Y4Pt4GaSn (P4/mbm)

Y4Pt4GaSn was built from Y2Pt2Sn (P4/mbm) by replacing 50% of the Sn by Ga in an ordered pattern, then rearranging the Ga and Sn atoms into a pattern of space group P4/mbm.

We optimised the atoms and lattice with plane-wave r2SCAN in VASP, keeping the symmetry. For comparison we relaxed it with PBEsol (VASP) and the machine-learned potential PET-OMAD-S.

Computing times, on virtual CPUs of a shared Intel Xeon server
Method | k-points | One run
r2SCAN (VASP) | 5×5×5 | not given
r2SCAN (GPAW) | 5×5×5 | 37 min on 8 CPUs
PBEsol (VASP) | 5×5×5 | not given
OFR2 (VASP) | 5×5×5 | not given
PET-OMAD-S | n/a | under 1 s on 1 CPU
One run is the wall time to compute the 20-atom cell from scratch, at fixed geometry with those k-points, plus any analysis of its bands, orbitals and charges, which differs between methods.

The density of states is a broadened average over interpolated bands, and can be 20% or more from the value at the Fermi level itself. The k-mesh alone can make changes of about 3% in the density of states, so its trend here is hardly resolved.

data_Y4Pt4GaSn
_symmetry_space_group_name_H-M 'P4/mbm'
_symmetry_Int_Tables_number 127
_cell_length_a 7.681
_cell_length_b 7.681
_cell_length_c 7.31
_cell_angle_alpha 90
_cell_angle_beta 90
_cell_angle_gamma 90
loop_
_atom_site_label
_atom_site_fract_x
_atom_site_fract_y
_atom_site_fract_z
Y1 0.3279 0.1721 0.2477
Ga1 0 0 0
Sn1 0 0 0.5
Pt1 0.1308 0.3692 0
Pt2 0.1292 0.3708 0.5

Formation energy (eV/atom): r2SCAN gives −1.182, PBEsol gives −1.081, PET-OMAD-S gives −1.083
Volume per atom (Å³): r2SCAN gives 21.56, PBEsol gives 20.94, PET-OMAD-S gives 20.94
Density of states within 0.4 eV of E_F (states/eV per atom): r2SCAN gives 0.53, PBEsol gives 0.57

It has no band gap in r2SCAN.

At 0 K, PET-OMAD-S finds it unstable against strain. In r2SCAN another ordering, of space group P4/mnc, lies 3 meV/atom lower.